Relaxed structures from a DFT study of Cd on C's site in C (Fd-3m)

They can include metastable forms, forms that only their symmetry keeps from distorting, and reference structures, such as a clean host or a free molecule. Many lattices were held, and may come from another functional.

A supercell with the defect (63 C and 1 Cd atoms, charge +1, net moment 3 μB), relaxed in r2SCAN:
64
Lattice="0 0 7.1222 0 -7.1222 0 7.1222 0 0" pbc="T T T"
Cd 0.446 -6.677 0.445
C 4.007 -6.677 0.445
C 2.265 -4.858 0.429
C 0.446 -3.116 0.445
C 4.007 -3.116 0.445
C 5.748 -1.375 0.429
C 5.748 -4.858 0.461
C 2.265 -1.375 0.461
C 3.123 -5.789 1.333
C 1.334 -3.999 1.333
C 4.868 -3.977 1.336
C 3.145 -2.255 1.336
C 6.68 -2.233 1.333
C 4.89 -0.443 1.333
C 6.459 -5.569 1.554
C 1.554 -0.664 1.554
C 3.998 -4.893 2.229
C 2.23 -3.125 2.229
C 5.784 -3.107 2.229
C 4.016 -1.339 2.229
C 2.265 -6.693 2.265
C 5.748 -6.662 2.265
C 0.43 -4.858 2.265
C 0.461 -1.375 2.265
C 1.334 -5.789 3.123
C 4.868 -5.786 3.145
C 3.114 -4.008 3.114
C 6.677 -3.977 3.145
C 1.337 -2.255 3.145
C 4.899 -2.224 3.114
C 3.145 -0.446 3.145
C 6.68 -0.443 3.123
C 0.446 -6.677 4.006
C 4.007 -6.677 4.006
C 2.23 -4.893 3.997
C 5.784 -4.893 4.015
C 0.446 -3.116 4.006
C 4.007 -3.116 4.006
C 2.23 -1.339 4.015
C 5.784 -1.339 3.997
C 3.145 -5.786 4.867
C 6.68 -5.789 4.889
C 1.337 -3.977 4.867
C 4.899 -4.008 4.898
C 6.677 -2.255 4.867
C 3.114 -2.224 4.898
C 1.334 -0.443 4.889
C 4.868 -0.446 4.867
C 2.265 -6.662 5.748
C 5.748 -6.693 5.748
C 0.461 -4.858 5.748
C 0.43 -1.375 5.748
C 4.016 -4.893 5.783
C 2.23 -3.107 5.783
C 5.784 -3.125 5.783
C 3.998 -1.339 5.783
C 1.554 -5.569 6.459
C 6.459 -0.664 6.459
C 4.89 -5.789 6.679
C 3.145 -3.977 6.676
C 6.68 -3.999 6.679
C 4.868 -2.255 6.676
C 1.334 -2.233 6.679
C 3.123 -0.443 6.679

A supercell with the defect (215 C and 1 Cd atoms, charge +1, net moment 3 μB), relaxed in r2SCAN:
216
Lattice="0 0 10.6834 0 -10.6834 0 10.6834 0 0" pbc="T T T"
Cd 0.445 -10.238 0.445
C 4.017 -10.238 0.445
C 7.558 -10.238 0.445
C 5.787 -8.454 0.445
C 2.273 -8.411 0.427
C 0.446 -6.667 0.445
C 4.027 -6.657 0.444
C 7.548 -6.657 0.446
C 2.23 -4.896 0.445
C 5.787 -4.897 0.445
C 9.345 -4.896 0.445
C 0.446 -3.126 0.445
C 4.027 -3.136 0.446
C 7.548 -3.136 0.444
C 9.302 -1.382 0.427
C 5.787 -1.339 0.445
C 9.302 -8.411 0.462
C 2.273 -1.382 0.463
C 3.132 -9.35 1.333
C 6.671 -9.345 1.338
C 1.334 -7.552 1.333
C 4.901 -7.562 1.336
C 8.415 -7.524 1.342
C 3.121 -5.783 1.336
C 6.669 -5.778 1.336
C 10.235 -5.78 1.338
C 1.339 -4.013 1.338
C 4.906 -4.015 1.336
C 8.453 -4.01 1.336
C 3.16 -2.269 1.341
C 6.673 -2.231 1.336
C 10.24 -2.241 1.333
C 4.903 -0.448 1.338
C 8.442 -0.443 1.333
C 10.014 -9.123 1.559
C 1.559 -0.668 1.559
C 5.787 -10.238 2.229
C 4.011 -8.456 2.227
C 7.548 -8.448 2.235
C 2.228 -6.673 2.227
C 5.785 -6.673 2.228
C 9.339 -6.657 2.235
C 0.446 -4.896 2.229
C 4.011 -4.899 2.228
C 7.564 -4.894 2.228
C 2.236 -3.136 2.235
C 5.79 -3.12 2.228
C 9.347 -3.12 2.227
C 4.026 -1.345 2.235
C 7.564 -1.337 2.227
C 2.273 -10.256 2.272
C 9.302 -10.221 2.272
C 0.428 -8.411 2.272
C 0.463 -1.382 2.272
C 1.334 -9.35 3.131
C 4.901 -9.347 3.121
C 3.116 -7.567 3.115
C 6.668 -7.561 3.122
C 1.336 -5.783 3.121
C 4.897 -5.787 3.118
C 8.452 -5.778 3.122
C 3.123 -4.015 3.122
C 6.678 -4.006 3.118
C 10.238 -4.01 3.121
C 4.906 -2.232 3.122
C 8.458 -2.225 3.115
C 6.674 -0.446 3.121
C 10.24 -0.443 3.131
C 8.415 -9.341 3.159
C 10.232 -7.524 3.159
C 1.343 -2.269 3.159
C 3.16 -0.452 3.159
C 0.446 -10.238 4.016
C 4.027 -10.239 4.026
C 7.548 -10.237 4.026
C 2.228 -8.456 4.01
C 5.785 -8.454 4.01
C 9.339 -8.448 4.025
C 0.444 -6.657 4.026
C 4.007 -6.677 4.006
C 7.564 -6.673 4.009
C 2.23 -4.899 4.01
C 5.787 -4.897 4.007
C 9.345 -4.894 4.01
C 0.446 -3.136 4.026
C 4.01 -3.12 4.009
C 7.568 -3.116 4.006
C 2.236 -1.345 4.026
C 5.79 -1.339 4.01
C 9.347 -1.337 4.01
C 3.121 -9.347 4.9
C 6.669 -9.347 4.905
C 10.235 -9.345 4.903
C 1.336 -7.562 4.9
C 4.897 -7.565 4.896
C 8.452 -7.561 4.905
C 3.118 -5.787 4.896
C 6.676 -5.785 4.898
C 10.237 -5.778 4.905
C 1.337 -4.015 4.905
C 4.899 -4.008 4.898
C 8.456 -4.006 4.896
C 3.123 -2.232 4.905
C 6.678 -2.228 4.896
C 10.238 -2.231 4.9
C 1.339 -0.448 4.903
C 4.906 -0.447 4.905
C 8.453 -0.446 4.9
C 2.23 -10.238 5.786
C 5.787 -10.238 5.786
C 9.345 -10.238 5.786
C 0.446 -8.454 5.786
C 4.011 -8.454 5.784
C 7.564 -8.454 5.789
C 2.23 -6.673 5.784
C 5.787 -6.675 5.786
C 9.345 -6.673 5.789
C 0.445 -4.897 5.786
C 4.008 -4.896 5.786
C 7.566 -4.897 5.786
C 2.23 -3.12 5.789
C 5.787 -3.118 5.786
C 9.345 -3.12 5.784
C 0.446 -1.339 5.786
C 4.011 -1.339 5.789
C 7.564 -1.339 5.784
C 1.339 -9.345 6.67
C 4.906 -9.347 6.668
C 8.453 -9.347 6.673
C 3.123 -7.561 6.668
C 6.678 -7.565 6.677
C 10.238 -7.562 6.673
C 1.337 -5.778 6.668
C 4.899 -5.785 6.675
C 8.456 -5.787 6.677
C 3.118 -4.006 6.677
C 6.676 -4.008 6.675
C 10.237 -4.015 6.668
C 1.336 -2.231 6.673
C 4.897 -2.228 6.677
C 8.452 -2.232 6.668
C 3.121 -0.446 6.673
C 6.668 -0.447 6.668
C 10.235 -0.448 6.67
C 4.027 -10.237 7.547
C 7.548 -10.239 7.547
C 2.236 -8.448 7.547
C 0.446 -6.657 7.547
C 0.444 -3.136 7.547
C 9.339 -1.345 7.547
C 0.446 -10.238 7.557
C 5.79 -8.454 7.563
C 9.347 -8.456 7.563
C 4.01 -6.673 7.563
C 7.568 -6.677 7.566
C 2.23 -4.894 7.563
C 5.787 -4.896 7.565
C 9.345 -4.899 7.563
C 4.007 -3.116 7.567
C 7.564 -3.12 7.563
C 2.228 -1.337 7.563
C 5.784 -1.339 7.563
C 3.16 -9.342 8.414
C 10.24 -9.35 8.442
C 1.343 -7.524 8.414
C 10.232 -2.269 8.414
C 8.415 -0.452 8.414
C 1.334 -0.443 8.442
C 6.673 -9.347 8.452
C 4.906 -7.561 8.451
C 8.458 -7.567 8.458
C 3.123 -5.777 8.451
C 6.678 -5.787 8.455
C 10.238 -5.783 8.452
C 1.336 -4.01 8.452
C 4.897 -4.006 8.455
C 8.452 -4.015 8.451
C 3.116 -2.225 8.458
C 6.668 -2.232 8.451
C 4.901 -0.446 8.452
C 9.302 -10.256 9.301
C 2.273 -10.22 9.301
C 5.787 -10.238 9.344
C 7.564 -8.456 9.346
C 0.463 -8.411 9.301
C 4.026 -8.448 9.337
C 2.236 -6.657 9.338
C 5.79 -6.673 9.344
C 9.347 -6.673 9.346
C 0.446 -4.896 9.344
C 4.011 -4.894 9.344
C 7.564 -4.899 9.344
C 2.228 -3.12 9.346
C 5.784 -3.12 9.344
C 9.339 -3.136 9.337
C 0.427 -1.382 9.301
C 4.01 -1.337 9.346
C 7.548 -1.345 9.338
C 1.559 -9.124 10.015
C 10.015 -0.668 10.015
C 4.903 -9.345 10.235
C 8.442 -9.35 10.24
C 6.674 -7.562 10.237
C 10.24 -7.552 10.24
C 3.16 -7.524 10.231
C 1.339 -5.78 10.235
C 4.906 -5.778 10.236
C 8.453 -5.783 10.237
C 3.121 -4.01 10.237
C 6.668 -4.015 10.236
C 10.235 -4.013 10.235
C 8.415 -2.269 10.231
C 1.334 -2.241 10.24
C 4.901 -2.231 10.237
C 3.132 -0.443 10.24
C 6.671 -0.448 10.235

A supercell with the defect (63 C and 1 Cd atoms, charge +1, net moment 3 μB), relaxed in HSE06 with r2SCAN's correction to the forces for the k-mesh:
64
Lattice="0 0 7.0868 0 -7.0868 0 7.0868 0 0" pbc="T T T"
Cd 0.446 -6.645 0.44
C 3.988 -6.644 0.441
C 2.256 -4.833 0.427
C 0.445 -3.101 0.441
C 3.988 -3.101 0.441
C 5.72 -1.369 0.427
C 5.721 -4.833 0.454
C 2.257 -1.369 0.454
C 3.108 -5.759 1.326
C 1.327 -3.978 1.326
C 4.844 -3.956 1.329
C 3.13 -2.242 1.329
C 6.646 -2.22 1.326
C 4.866 -0.44 1.326
C 6.426 -5.539 1.546
C 1.548 -0.661 1.548
C 3.98 -4.869 2.216
C 2.22 -3.109 2.216
C 5.757 -3.093 2.216
C 3.997 -1.333 2.216
C 2.256 -6.657 2.252
C 5.721 -6.631 2.252
C 0.431 -4.833 2.252
C 0.458 -1.369 2.252
C 1.327 -5.759 3.107
C 4.844 -5.755 3.129
C 3.099 -3.987 3.098
C 6.643 -3.956 3.129
C 1.331 -2.242 3.129
C 4.874 -2.212 3.098
C 3.13 -0.443 3.129
C 6.646 -0.44 3.107
C 0.445 -6.644 3.984
C 3.988 -6.644 3.984
C 2.22 -4.869 3.976
C 5.757 -4.869 3.992
C 0.445 -3.101 3.984
C 3.988 -3.101 3.984
C 2.22 -1.333 3.992
C 5.756 -1.333 3.976
C 3.13 -5.755 4.843
C 1.331 -3.956 4.843
C 6.643 -2.242 4.843
C 4.844 -0.443 4.843
C 6.646 -5.759 4.865
C 4.874 -3.987 4.873
C 3.099 -2.212 4.873
C 1.327 -0.44 4.865
C 5.72 -6.657 5.716
C 2.257 -6.631 5.716
C 0.458 -4.833 5.716
C 0.431 -1.369 5.716
C 3.997 -4.869 5.752
C 2.22 -3.092 5.752
C 5.756 -3.109 5.752
C 3.98 -1.333 5.752
C 1.549 -5.537 6.424
C 6.425 -0.661 6.424
C 4.866 -5.759 6.645
C 3.13 -3.956 6.642
C 6.646 -3.978 6.645
C 1.327 -2.22 6.645
C 4.844 -2.242 6.642
C 3.108 -0.44 6.645

A supercell with the defect (63 C and 1 Cd atoms, charge +1, net moment 3 μB), relaxed in PBEsol with r2SCAN's correction to the forces for the k-mesh:
64
Lattice="0 0 7.1099 0 -7.1099 0 7.1099 0 0" pbc="T T T"
Cd 0.449 -6.669 0.439
C 4.001 -6.666 0.442
C 2.263 -4.849 0.429
C 0.446 -3.111 0.442
C 4.002 -3.111 0.443
C 5.739 -1.372 0.429
C 5.741 -4.851 0.456
C 2.262 -1.372 0.456
C 3.118 -5.777 1.331
C 1.332 -3.991 1.331
C 4.86 -3.97 1.335
C 3.14 -2.249 1.335
C 6.668 -2.227 1.331
C 4.881 -0.441 1.331
C 6.452 -5.561 1.547
C 1.552 -0.661 1.552
C 3.994 -4.885 2.223
C 2.227 -3.119 2.223
C 5.775 -3.103 2.223
C 4.01 -1.337 2.223
C 2.263 -6.679 2.259
C 5.741 -6.652 2.257
C 0.433 -4.851 2.257
C 0.46 -1.372 2.259
C 1.332 -5.777 3.117
C 4.86 -5.773 3.138
C 3.11 -4 3.108
C 6.664 -3.97 3.138
C 1.336 -2.25 3.139
C 4.89 -2.219 3.108
C 3.14 -0.445 3.139
C 6.668 -0.441 3.117
C 0.446 -6.666 3.997
C 4.002 -6.665 3.997
C 2.227 -4.885 3.989
C 5.775 -4.885 4.005
C 0.446 -3.111 3.997
C 4.001 -3.111 3.997
C 2.227 -1.337 4.006
C 5.775 -1.337 3.989
C 3.14 -5.773 4.859
C 6.668 -5.777 4.881
C 1.336 -3.969 4.858
C 4.89 -4 4.889
C 3.109 -2.219 4.889
C 6.663 -2.249 4.859
C 1.331 -0.441 4.881
C 4.859 -0.445 4.858
C 2.262 -6.652 5.736
C 5.739 -6.679 5.736
C 0.46 -4.849 5.736
C 0.433 -1.372 5.736
C 4.01 -4.885 5.771
C 2.227 -3.102 5.771
C 5.775 -3.119 5.771
C 3.993 -1.337 5.771
C 1.552 -5.556 6.447
C 6.447 -0.661 6.447
C 4.881 -5.777 6.667
C 3.14 -3.969 6.663
C 6.668 -3.991 6.667
C 1.331 -2.227 6.667
C 4.859 -2.25 6.663
C 3.118 -0.441 6.667
